Relaxed structures: LuNbO4

A uniaxial stress strained LuNbO4 along [100]. Positive strain is tensile. The atoms and the rest of the lattice relaxed, so that the only stress is the imposed one.

LuNbO4 (C2/c), relaxed in r2SCAN:
{"group": "C2/c", "cell": {"a": 7.012, "b": 10.834, "c": 5.053, "beta": 132.15}, "sites": [["Lu", "4e", 0, 0.1282, 0.75], ["Nb", "4e", 0, 0.3903, 0.25], ["O", "8f", 0.1651, 0.2881, 0.1631], ["O", "8f", 0.25, 0.0324, 0.2928]]}

LuNbO4 (C2/c), +0.8% uniaxial strain along [100], relaxed in r2SCAN:
{"group": "C2/c", "cell": {"a": 7.07, "b": 10.821, "c": 5.068, "beta": 132.66}, "sites": [["Lu", "4e", 0, 0.1278, 0.75], ["Nb", "4e", 0, 0.388, 0.25], ["O", "8f", 0.1671, 0.2876, 0.1649], ["O", "8f", 0.2494, 0.0325, 0.2962]]}

LuNbO4 (C2/c), +0.8% uniaxial strain along [100], relaxed in PBEsol:
{"group": "C2/c", "cell": {"a": 6.996, "b": 10.765, "c": 5.037, "beta": 132.15}, "sites": [["Lu", "4e", 0, 0.1286, 0.75], ["Nb", "4e", 0, 0.3911, 0.25], ["O", "8f", 0.1649, 0.2875, 0.163], ["O", "8f", 0.2497, 0.4685, 0.7096]]}

LuNbO4 (C2/c), +1.6% uniaxial strain along [100], relaxed in r2SCAN:
{"group": "C2/c", "cell": {"a": 7.127, "b": 10.811, "c": 5.084, "beta": 133.2}, "sites": [["Lu", "4e", 0, 0.1272, 0.75], ["Nb", "4e", 0, 0.3854, 0.25], ["O", "8f", 0.1696, 0.287, 0.1673], ["O", "8f", 0.2488, 0.0327, 0.3002]]}

LuNbO4 (C2/c), +1.6% uniaxial strain along [100], relaxed in PBEsol:
{"group": "C2/c", "cell": {"a": 7.051, "b": 10.751, "c": 5.051, "beta": 132.62}, "sites": [["Lu", "4e", 0, 0.1281, 0.75], ["Nb", "4e", 0, 0.389, 0.25], ["O", "8f", 0.167, 0.287, 0.1651], ["O", "8f", 0.2499, 0.0315, 0.2936]]}

LuNbO4 (C2/c), +2.4% uniaxial strain along [100], relaxed in r2SCAN:
{"group": "C2/c", "cell": {"a": 7.183, "b": 10.807, "c": 5.102, "beta": 133.82}, "sites": [["Lu", "4e", 0, 0.1265, 0.75], ["Nb", "4e", 0, 0.3821, 0.25], ["O", "8f", 0.1731, 0.2863, 0.1707], ["O", "8f", 0.2482, 0.0331, 0.3051]]}

LuNbO4 (C2/c), +2.4% uniaxial strain along [100], relaxed in PBEsol:
{"group": "C2/c", "cell": {"a": 7.107, "b": 10.739, "c": 5.066, "beta": 133.16}, "sites": [["Lu", "4e", 0, 0.1275, 0.75], ["Nb", "4e", 0, 0.3863, 0.25], ["O", "8f", 0.1697, 0.2864, 0.1678], ["O", "8f", 0.2494, 0.0316, 0.2976]]}

LuNbO4 (C2/c), +2.4% uniaxial strain along [100], other dimensions held, relaxed in r2SCAN:
{"group": "C2/c", "cell": {"a": 7.182, "b": 10.833, "c": 5.109, "beta": 132.85}, "sites": [["Lu", "4e", 0, 0.1272, 0.75], ["Nb", "4e", 0, 0.3861, 0.25], ["O", "8f", 0.1662, 0.2879, 0.1634], ["O", "8f", 0.2489, 0.0333, 0.302]]}

LuNbO4 (C2/c), +2.4% uniaxial strain along [100], other dimensions held, relaxed in PBEsol:
{"group": "C2/c", "cell": {"a": 7.107, "b": 10.778, "c": 5.079, "beta": 132.38}, "sites": [["Lu", "4e", 0, 0.1281, 0.75], ["Nb", "4e", 0, 0.3893, 0.25], ["O", "8f", 0.1642, 0.2879, 0.1618], ["O", "8f", 0.2498, 0.0321, 0.296]]}
